Relaxed structures: Zn3Se2Te

In Zn3Se2Te, one Se atom in 16 (site 1 of 4) was replaced by As, Br or Bi. All runs used one cell of 48 atoms, in which the atoms and the lattice relaxed.

Zn3Se2Te (P3m1), relaxed in r2SCAN:
{"group": "P3m1", "cell": {"a": 4.11, "c": 20.233}, "sites": [["Se", "1a", 0, 0, 0.2884], ["Se", "1a", 0, 0, 0.9686], ["Se", "1c", "2/3", "1/3", 0.1285], ["Se", "1c", "2/3", "1/3", 0.4483], ["Te", "1a", 0, 0, 0.6173], ["Te", "1c", "2/3", "1/3", 0.7972], ["Zn", "1a", 0, 0, 0.1667], ["Zn", "1a", 0, 0, 0.4865], ["Zn", "1a", 0, 0, 0.8475], ["Zn", "1c", "2/3", "1/3", 0.0068], ["Zn", "1c", "2/3", "1/3", 0.3266], ["Zn", "1c", "2/3", "1/3", 0.6675]]}

Zn3Se2Te (P3m1), relaxed in PBEsol:
{"group": "P3m1", "cell": {"a": 4.083, "c": 20.103}, "sites": [["Se", "1a", 0, 0, 0.0314], ["Se", "1a", 0, 0, 0.7115], ["Se", "1c", "2/3", "1/3", 0.5515], ["Se", "1c", "2/3", "1/3", 0.8715], ["Te", "1a", 0, 0, 0.3828], ["Te", "1c", "2/3", "1/3", 0.2029], ["Zn", "1a", 0, 0, 0.1525], ["Zn", "1a", 0, 0, 0.5134], ["Zn", "1a", 0, 0, 0.8334], ["Zn", "1c", "2/3", "1/3", 0.3325], ["Zn", "1c", "2/3", "1/3", 0.6734], ["Zn", "1c", "2/3", "1/3", 0.9933]]}

Zn3Se2Te (P3m1), relaxed in r2SCAN+D4:
{"group": "P3m1", "cell": {"a": 4.093, "c": 20.158}, "sites": [["Se", "1a", 0, 0, 0.0313], ["Se", "1a", 0, 0, 0.7116], ["Se", "1c", "2/3", "1/3", 0.5517], ["Se", "1c", "2/3", "1/3", 0.8715], ["Te", "1a", 0, 0, 0.3828], ["Te", "1c", "2/3", "1/3", 0.2028], ["Zn", "1a", 0, 0, 0.1524], ["Zn", "1a", 0, 0, 0.5135], ["Zn", "1a", 0, 0, 0.8333], ["Zn", "1c", "2/3", "1/3", 0.3325], ["Zn", "1c", "2/3", "1/3", 0.6734], ["Zn", "1c", "2/3", "1/3", 0.9932]]}

Zn3Se2Te (P3m1), relaxed in HSE06:
{"group": "P3m1", "cell": {"a": 4.134, "c": 20.339}, "sites": [["Se", "1a", 0, 0, 0.0314], ["Se", "1a", 0, 0, 0.7115], ["Se", "1c", "2/3", "1/3", 0.5515], ["Se", "1c", "2/3", "1/3", 0.8714], ["Te", "1a", 0, 0, 0.3826], ["Te", "1c", "2/3", "1/3", 0.2028], ["Zn", "1a", 0, 0, 0.1526], ["Zn", "1a", 0, 0, 0.5135], ["Zn", "1a", 0, 0, 0.8333], ["Zn", "1c", "2/3", "1/3", 0.3327], ["Zn", "1c", "2/3", "1/3", 0.6734], ["Zn", "1c", "2/3", "1/3", 0.9933]]}

As substituting for Se (site 1 of 4) in Zn3Se2Te (P3m1), 1 in 16, relaxed in r2SCAN:
{"group": "P3m1", "cell": {"a": 8.191, "c": 20.33}, "sites": [["As", "1a", 0, 0, 0.128], ["Se", "1a", 0, 0, 0.4479], ["Se", "1c", "2/3", "1/3", 0.2878], ["Se", "1c", "2/3", "1/3", 0.9693], ["Se", "3d", 0.0018, 0.5009, 0.129], ["Se", "3d", 0.167, 0.334, 0.9678], ["Se", "3d", 0.1673, 0.3346, 0.2889], ["Se", "3d", 0.5002, 0.0003, 0.4482], ["Te", "1a", 0, 0, 0.7971], ["Te", "1c", "2/3", "1/3", 0.6166], ["Te", "3d", 0.1665, 0.333, 0.6167], ["Te", "3d", 0.5004, 0.0007, 0.7965], ["Zn", "1a", 0, 0, 0.0112], ["Zn", "1a", 0, 0, 0.325], ["Zn", "1a", 0, 0, 0.6685], ["Zn", "1c", "2/3", "1/3", 0.1652], ["Zn", "1c", "2/3", "1/3", 0.4853], ["Zn", "1c", "2/3", "1/3", 0.8501], ["Zn", "3d", 0, 0.5, 0.3258], ["Zn", "3d", 0, 0.5, 0.6678], ["Zn", "3d", 0.0021, 0.501, 0.0084], ["Zn", "3d", 0.1612, 0.3225, 0.1661], ["Zn", "3d", 0.1665, 0.333, 0.485], ["Zn", "3d", 0.1674, 0.3347, 0.8492]]}

As substituting for Se (site 1 of 4) in Zn3Se2Te (P3m1), 1 in 16, relaxed in PBEsol:
{"group": "P3m1", "cell": {"a": 8.135, "c": 20.201}, "sites": [["As", "1a", 0, 0, 0.128], ["Se", "1a", 0, 0, 0.4478], ["Se", "1c", "2/3", "1/3", 0.2877], ["Se", "1c", "2/3", "1/3", 0.9695], ["Se", "3d", 0.0021, 0.501, 0.1291], ["Se", "3d", 0.1669, 0.3338, 0.9679], ["Se", "3d", 0.1673, 0.3347, 0.2888], ["Se", "3d", 0.5001, 0.0003, 0.4483], ["Te", "1a", 0, 0, 0.797], ["Te", "1c", "2/3", "1/3", 0.6164], ["Te", "3d", 0.1665, 0.3329, 0.6165], ["Te", "3d", 0.5005, 0.001, 0.7963], ["Zn", "1a", 0, 0, 0.0108], ["Zn", "1a", 0, 0, 0.325], ["Zn", "1a", 0, 0, 0.6686], ["Zn", "1c", "2/3", "1/3", 0.1651], ["Zn", "1c", "2/3", "1/3", 0.4854], ["Zn", "1c", "2/3", "1/3", 0.8502], ["Zn", "3d", 0.0022, 0.5011, 0.0083], ["Zn", "3d", 0.1615, 0.323, 0.1662], ["Zn", "3d", 0.1664, 0.3329, 0.4852], ["Zn", "3d", 0.1675, 0.335, 0.8491], ["Zn", "3d", 0.5, 0, 0.6679], ["Zn", "3d", 0.5001, 0.0001, 0.3259]]}

As substituting for Se (site 1 of 4) in Zn3Se2Te (P3m1), 1 in 16, relaxed in r2SCAN+D4:
{"group": "P3m1", "cell": {"a": 8.156, "c": 20.253}, "sites": [["As", "1a", 0, 0, 0.128], ["Se", "1a", 0, 0, 0.4478], ["Se", "1c", "2/3", "1/3", 0.2877], ["Se", "1c", "2/3", "1/3", 0.9694], ["Se", "3d", 0.002, 0.501, 0.1291], ["Se", "3d", 0.1669, 0.3339, 0.9679], ["Se", "3d", 0.1673, 0.3346, 0.2889], ["Se", "3d", 0.5002, 0.0003, 0.4482], ["Te", "1a", 0, 0, 0.797], ["Te", "1c", "2/3", "1/3", 0.6165], ["Te", "3d", 0.1665, 0.333, 0.6165], ["Te", "3d", 0.5004, 0.0008, 0.7964], ["Zn", "1a", 0, 0, 0.0111], ["Zn", "1a", 0, 0, 0.325], ["Zn", "1a", 0, 0, 0.6685], ["Zn", "1c", "2/3", "1/3", 0.1651], ["Zn", "1c", "2/3", "1/3", 0.4852], ["Zn", "1c", "2/3", "1/3", 0.8502], ["Zn", "3d", 0.0022, 0.5011, 0.0084], ["Zn", "3d", 0.1613, 0.3226, 0.1662], ["Zn", "3d", 0.1665, 0.3329, 0.485], ["Zn", "3d", 0.1674, 0.3347, 0.8493], ["Zn", "3d", 0.5, 0, 0.6679], ["Zn", "3d", 0.5, 0.0001, 0.3258]]}

As substituting for Se (site 1 of 4) in Zn3Se2Te (P3m1), 1 in 16, relaxed in HSE06:
{"group": "P3m1", "cell": {"a": 8.239, "c": 20.44}, "sites": [["As", "1a", 0, 0, 0.1283], ["Se", "1a", 0, 0, 0.448], ["Se", "1c", "2/3", "1/3", 0.2879], ["Se", "1c", "2/3", "1/3", 0.9693], ["Se", "3d", 0.0016, 0.5008, 0.1291], ["Se", "3d", 0.1671, 0.3342, 0.9678], ["Se", "3d", 0.1673, 0.3346, 0.2891], ["Se", "3d", 0.5002, 0.0003, 0.4484], ["Te", "1a", 0, 0, 0.7969], ["Te", "1c", "2/3", "1/3", 0.6166], ["Te", "3d", 0.1665, 0.3331, 0.6166], ["Te", "3d", 0.5004, 0.0008, 0.7963], ["Zn", "1a", 0, 0, 0.0115], ["Zn", "1a", 0, 0, 0.3248], ["Zn", "1a", 0, 0, 0.6682], ["Zn", "1c", "2/3", "1/3", 0.1651], ["Zn", "1c", "2/3", "1/3", 0.4849], ["Zn", "1c", "2/3", "1/3", 0.8504], ["Zn", "3d", 0.0001, 0.5, 0.3256], ["Zn", "3d", 0.0021, 0.501, 0.0086], ["Zn", "3d", 0.1614, 0.3227, 0.1661], ["Zn", "3d", 0.1665, 0.333, 0.4846], ["Zn", "3d", 0.1674, 0.3348, 0.8495], ["Zn", "3d", 0.5, 0.0001, 0.6676]]}

Br substituting for Se (site 1 of 4) in Zn3Se2Te (P3m1), 1 in 16, relaxed in r2SCAN:
{"group": "P3m1", "cell": {"a": 8.282, "c": 20.205}, "sites": [["Br", "1a", 0, 0, 0.1288], ["Se", "1a", 0, 0, 0.4483], ["Se", "1c", "2/3", "1/3", 0.2905], ["Se", "1c", "2/3", "1/3", 0.9687], ["Se", "3d", 0, 0.5, 0.4496], ["Se", "3d", 0.1673, 0.3347, 0.2896], ["Se", "3d", 0.1678, 0.3357, 0.9687], ["Se", "3d", 0.5017, 0.0033, 0.1279], ["Te", "1a", 0, 0, 0.7978], ["Te", "1c", "2/3", "1/3", 0.6177], ["Te", "3d", 0.1665, 0.3331, 0.6176], ["Te", "3d", 0.5002, 0.0004, 0.7972], ["Zn", "1a", 0, 0, 0.3261], ["Zn", "1a", 0, 0, 0.6668], ["Zn", "1a", 0, 0, 0.9945], ["Zn", "1c", "2/3", "1/3", 0.1699], ["Zn", "1c", "2/3", "1/3", 0.486], ["Zn", "1c", "2/3", "1/3", 0.8466], ["Zn", "3d", 0.0002, 0.5001, 0.6665], ["Zn", "3d", 0.1663, 0.3326, 0.4858], ["Zn", "3d", 0.1673, 0.3345, 0.8463], ["Zn", "3d", 0.183, 0.366, 0.1706], ["Zn", "3d", 0.5004, 0.0007, 0.328], ["Zn", "3d", 0.5007, 0.0014, 0.0048]]}

Br substituting for Se (site 1 of 4) in Zn3Se2Te (P3m1), 1 in 16, relaxed in PBEsol:
{"group": "P3m1", "cell": {"a": 8.225, "c": 20.068}, "sites": [["Br", "1a", 0, 0, 0.129], ["Se", "1a", 0, 0, 0.4485], ["Se", "1c", "2/3", "1/3", 0.2908], ["Se", "1c", "2/3", "1/3", 0.9685], ["Se", "3d", 0, 0.5, 0.4498], ["Se", "3d", 0.1673, 0.3346, 0.2898], ["Se", "3d", 0.168, 0.3359, 0.9687], ["Se", "3d", 0.5019, 0.0039, 0.1277], ["Te", "1a", 0, 0, 0.7977], ["Te", "1c", "2/3", "1/3", 0.6176], ["Te", "3d", 0.1665, 0.333, 0.6175], ["Te", "3d", 0.5001, 0.0003, 0.797], ["Zn", "1a", 0, 0, 0.3262], ["Zn", "1a", 0, 0, 0.667], ["Zn", "1a", 0, 0, 0.9951], ["Zn", "1c", "2/3", "1/3", 0.1699], ["Zn", "1c", "2/3", "1/3", 0.486], ["Zn", "1c", "2/3", "1/3", 0.8464], ["Zn", "3d", 0.0003, 0.5001, 0.6665], ["Zn", "3d", 0.1663, 0.3326, 0.4858], ["Zn", "3d", 0.1672, 0.3344, 0.8463], ["Zn", "3d", 0.1822, 0.3643, 0.1704], ["Zn", "3d", 0.5003, 0.0006, 0.328], ["Zn", "3d", 0.5008, 0.0015, 0.0047]]}

Br substituting for Se (site 1 of 4) in Zn3Se2Te (P3m1), 1 in 16, relaxed in r2SCAN+D4:
{"group": "P3m1", "cell": {"a": 8.247, "c": 20.125}, "sites": [["Br", "1a", 0, 0, 0.1289], ["Se", "1a", 0, 0, 0.4483], ["Se", "1c", "2/3", "1/3", 0.2905], ["Se", "1c", "2/3", "1/3", 0.9687], ["Se", "3d", 0, 0.5, 0.4496], ["Se", "3d", 0.1673, 0.3345, 0.2896], ["Se", "3d", 0.1678, 0.3356, 0.9689], ["Se", "3d", 0.5018, 0.0037, 0.1278], ["Te", "1a", 0, 0, 0.7978], ["Te", "1c", "2/3", "1/3", 0.6176], ["Te", "3d", 0.1665, 0.333, 0.6175], ["Te", "3d", 0.5001, 0.0002, 0.7972], ["Zn", "1a", 0, 0, 0.3261], ["Zn", "1a", 0, 0, 0.667], ["Zn", "1a", 0, 0, 0.995], ["Zn", "1c", "2/3", "1/3", 0.1697], ["Zn", "1c", "2/3", "1/3", 0.486], ["Zn", "1c", "2/3", "1/3", 0.8466], ["Zn", "3d", 0.0003, 0.5001, 0.6665], ["Zn", "3d", 0.1663, 0.3326, 0.4858], ["Zn", "3d", 0.1672, 0.3344, 0.8465], ["Zn", "3d", 0.183, 0.366, 0.1705], ["Zn", "3d", 0.5004, 0.0007, 0.3279], ["Zn", "3d", 0.5007, 0.0015, 0.0048]]}

Br substituting for Se (site 1 of 4) in Zn3Se2Te (P3m1), 1 in 16, relaxed in HSE06:
{"group": "P3m1", "cell": {"a": 8.328, "c": 20.385}, "sites": [["Br", "1a", 0, 0, 0.1278], ["Se", "1a", 0, 0, 0.4489], ["Se", "1c", "2/3", "1/3", 0.2907], ["Se", "1c", "2/3", "1/3", 0.9678], ["Se", "3d", 0.0001, 0.5, 0.4499], ["Se", "3d", 0.167, 0.334, 0.2899], ["Se", "3d", 0.1679, 0.3359, 0.9679], ["Se", "3d", 0.5016, 0.0032, 0.1278], ["Te", "1a", 0, 0, 0.7976], ["Te", "1c", "2/3", "1/3", 0.6179], ["Te", "3d", 0.1665, 0.333, 0.6179], ["Te", "3d", 0.5002, 0.0003, 0.7969], ["Zn", "1a", 0, 0, 0.3273], ["Zn", "1a", 0, 0, 0.667], ["Zn", "1a", 0, 0, 0.9924], ["Zn", "1c", "2/3", "1/3", 0.1701], ["Zn", "1c", "2/3", "1/3", 0.4868], ["Zn", "1c", "2/3", "1/3", 0.8462], ["Zn", "3d", 0, 0.5, 0.6665], ["Zn", "3d", 0.1665, 0.333, 0.4866], ["Zn", "3d", 0.1673, 0.3346, 0.8459], ["Zn", "3d", 0.1804, 0.3608, 0.1702], ["Zn", "3d", 0.5003, 0.0006, 0.3286], ["Zn", "3d", 0.5011, 0.0021, 0.0049]]}

Bi substituting for Se (site 1 of 4) in Zn3Se2Te (P3m1), 1 in 16, spin-polarized, relaxed in r2SCAN:
{"group": "P3m1", "cell": {"a": 8.24, "c": 20.406}, "sites": [["Bi", "1a", 0, 0, 0.1256], ["Se", "1a", 0, 0, 0.4483], ["Se", "1c", "2/3", "1/3", 0.2894], ["Se", "1c", "2/3", "1/3", 0.9686], ["Se", "3d", 0.1688, 0.3376, 0.2921], ["Se", "3d", 0.1692, 0.3385, 0.9643], ["Se", "3d", 0.5001, 0.0003, 0.128], ["Se", "3d", 0.5004, 0.0007, 0.4504], ["Te", "1a", 0, 0, 0.7968], ["Te", "1c", "2/3", "1/3", 0.6171], ["Te", "3d", 0.1662, 0.3325, 0.6172], ["Te", "3d", 0.5012, 0.0025, 0.7951], ["Zn", "1a", 0, 0, 0.3265], ["Zn", "1a", 0, 0, 0.6681], ["Zn", "1a", 0, 0, 0.9979], ["Zn", "1c", "2/3", "1/3", 0.1678], ["Zn", "1c", "2/3", "1/3", 0.4878], ["Zn", "1c", "2/3", "1/3", 0.8481], ["Zn", "3d", 0.0026, 0.5013, 0.0056], ["Zn", "3d", 0.166, 0.3321, 0.4872], ["Zn", "3d", 0.1686, 0.3372, 0.8449], ["Zn", "3d", 0.175, 0.35, 0.1716], ["Zn", "3d", 0.5001, 0.0002, 0.6665], ["Zn", "3d", 0.5008, 0.0016, 0.3298]]}

Bi substituting for Se (site 1 of 4) in Zn3Se2Te (P3m1), 1 in 16, spin-polarized, relaxed in PBEsol:
{"group": "P3m1", "cell": {"a": 8.179, "c": 20.28}, "sites": [["Bi", "1a", 0, 0, 0.126], ["Se", "1a", 0, 0, 0.448], ["Se", "1c", "2/3", "1/3", 0.2894], ["Se", "1c", "2/3", "1/3", 0.9689], ["Se", "3d", 0.1689, 0.3378, 0.2921], ["Se", "3d", 0.1692, 0.3384, 0.9645], ["Se", "3d", 0.5001, 0.0002, 0.1282], ["Se", "3d", 0.5003, 0.0007, 0.4505], ["Te", "1a", 0, 0, 0.797], ["Te", "1c", "2/3", "1/3", 0.6169], ["Te", "3d", 0.166, 0.3321, 0.617], ["Te", "3d", 0.5014, 0.0028, 0.7948], ["Zn", "1a", 0, 0, 0.3256], ["Zn", "1a", 0, 0, 0.6687], ["Zn", "1a", 0, 0, 0.9983], ["Zn", "1c", "2/3", "1/3", 0.1674], ["Zn", "1c", "2/3", "1/3", 0.4875], ["Zn", "1c", "2/3", "1/3", 0.8488], ["Zn", "3d", 0.0026, 0.5013, 0.0062], ["Zn", "3d", 0.1659, 0.3317, 0.4868], ["Zn", "3d", 0.1689, 0.3379, 0.8454], ["Zn", "3d", 0.1742, 0.3485, 0.1712], ["Zn", "3d", 0.5, 0.0001, 0.6666], ["Zn", "3d", 0.5008, 0.0015, 0.3295]]}

Bi substituting for Se (site 1 of 4) in Zn3Se2Te (P3m1), 1 in 16, spin-polarized, relaxed in r2SCAN+D4:
{"group": "P3m1", "cell": {"a": 8.204, "c": 20.33}, "sites": [["Bi", "1a", 0, 0, 0.1257], ["Se", "1a", 0, 0, 0.4482], ["Se", "1c", "2/3", "1/3", 0.2894], ["Se", "1c", "2/3", "1/3", 0.9687], ["Se", "3d", 0.1688, 0.3376, 0.2921], ["Se", "3d", 0.1692, 0.3385, 0.9643], ["Se", "3d", 0.5002, 0.0003, 0.128], ["Se", "3d", 0.5004, 0.0007, 0.4504], ["Te", "1a", 0, 0, 0.7968], ["Te", "1c", "2/3", "1/3", 0.6171], ["Te", "3d", 0.1662, 0.3324, 0.6171], ["Te", "3d", 0.5013, 0.0026, 0.795], ["Zn", "1a", 0, 0, 0.3263], ["Zn", "1a", 0, 0, 0.6683], ["Zn", "1a", 0, 0, 0.9979], ["Zn", "1c", "2/3", "1/3", 0.1678], ["Zn", "1c", "2/3", "1/3", 0.4878], ["Zn", "1c", "2/3", "1/3", 0.8483], ["Zn", "3d", 0.0026, 0.5013, 0.0056], ["Zn", "3d", 0.166, 0.332, 0.4871], ["Zn", "3d", 0.1687, 0.3373, 0.8449], ["Zn", "3d", 0.175, 0.3501, 0.1717], ["Zn", "3d", 0.5001, 0.0002, 0.6665], ["Zn", "3d", 0.5008, 0.0017, 0.3298]]}
